Relaxed structures: Al3Ni2

Hydrostatic pressure was applied to Al3Ni2. The atoms and the lattice relaxed at each pressure.

Al3Ni2 (P-3m1), at 2 GPa, relaxed in PBEsol (our DFT code):
{"group": "P-3m1", "cell": {"a": 3.979, "c": 4.851}, "sites": [["Al", "1a", 0, 0, 0], ["Al", "2d", "1/3", "2/3", 0.6475], ["Ni", "2d", "1/3", "2/3", 0.1458]]}

Al3Ni2 (P-3m1), at 2 GPa, relaxed in PBE (VASP):
{"group": "P-3m1", "cell": {"a": 4.016, "c": 4.897}, "sites": [["Al", "1a", 0, 0, 0], ["Al", "2d", "1/3", "2/3", 0.6474], ["Ni", "2d", "1/3", "2/3", 0.1469]]}

Al3Ni2 (P-3m1), at 2 GPa, relaxed in r2SCAN (our DFT code):
{"group": "P-3m1", "cell": {"a": 3.984, "c": 4.856}, "sites": [["Al", "1a", 0, 0, 0], ["Al", "2d", "1/3", "2/3", 0.6481], ["Ni", "2d", "1/3", "2/3", 0.1462]]}

Al3Ni2 (P-3m1), at 2 GPa, relaxed in LDA (SIESTA):
{"group": "P-3m1", "cell": {"a": 3.941, "c": 4.81}, "sites": [["Al", "1a", 0, 0, 0], ["Al", "2d", "1/3", "2/3", 0.6476], ["Ni", "2d", "1/3", "2/3", 0.1461]]}

Al3Ni2 (P-3m1), at 4 GPa, relaxed in PBEsol (our DFT code):
{"group": "P-3m1", "cell": {"a": 3.962, "c": 4.832}, "sites": [["Al", "1a", 0, 0, 0], ["Al", "2d", "1/3", "2/3", 0.6473], ["Ni", "2d", "1/3", "2/3", 0.146]]}

Al3Ni2 (P-3m1), at 4 GPa, relaxed in PBE (VASP):
{"group": "P-3m1", "cell": {"a": 3.997, "c": 4.876}, "sites": [["Al", "1a", 0, 0, 0], ["Al", "2d", "1/3", "2/3", 0.6472], ["Ni", "2d", "1/3", "2/3", 0.1471]]}

Al3Ni2 (P-3m1), at 4 GPa, relaxed in r2SCAN (our DFT code):
{"group": "P-3m1", "cell": {"a": 3.967, "c": 4.836}, "sites": [["Al", "1a", 0, 0, 0], ["Al", "2d", "1/3", "2/3", 0.6479], ["Ni", "2d", "1/3", "2/3", 0.1464]]}

Al3Ni2 (P-3m1), at 4 GPa, relaxed in LDA (SIESTA):
{"group": "P-3m1", "cell": {"a": 3.924, "c": 4.791}, "sites": [["Al", "1a", 0, 0, 0], ["Al", "2d", "1/3", "2/3", 0.6473], ["Ni", "2d", "1/3", "2/3", 0.1462]]}

Al3Ni2 (P-3m1), at 6 GPa, relaxed in PBEsol (our DFT code):
{"group": "P-3m1", "cell": {"a": 3.945, "c": 4.813}, "sites": [["Al", "1a", 0, 0, 0], ["Al", "2d", "1/3", "2/3", 0.6471], ["Ni", "2d", "1/3", "2/3", 0.1461]]}

Al3Ni2 (P-3m1), at 6 GPa, relaxed in PBE (VASP):
{"group": "P-3m1", "cell": {"a": 3.979, "c": 4.856}, "sites": [["Al", "1a", 0, 0, 0], ["Al", "2d", "1/3", "2/3", 0.647], ["Ni", "2d", "1/3", "2/3", 0.1472]]}

Al3Ni2 (P-3m1), at 6 GPa, relaxed in r2SCAN (our DFT code):
{"group": "P-3m1", "cell": {"a": 3.95, "c": 4.818}, "sites": [["Al", "1a", 0, 0, 0], ["Al", "2d", "1/3", "2/3", 0.6477], ["Ni", "2d", "1/3", "2/3", 0.1466]]}

Al3Ni2 (P-3m1), at 6 GPa, relaxed in LDA (SIESTA):
{"group": "P-3m1", "cell": {"a": 3.909, "c": 4.774}, "sites": [["Al", "1a", 0, 0, 0], ["Al", "2d", "1/3", "2/3", 0.6472], ["Ni", "2d", "1/3", "2/3", 0.1464]]}
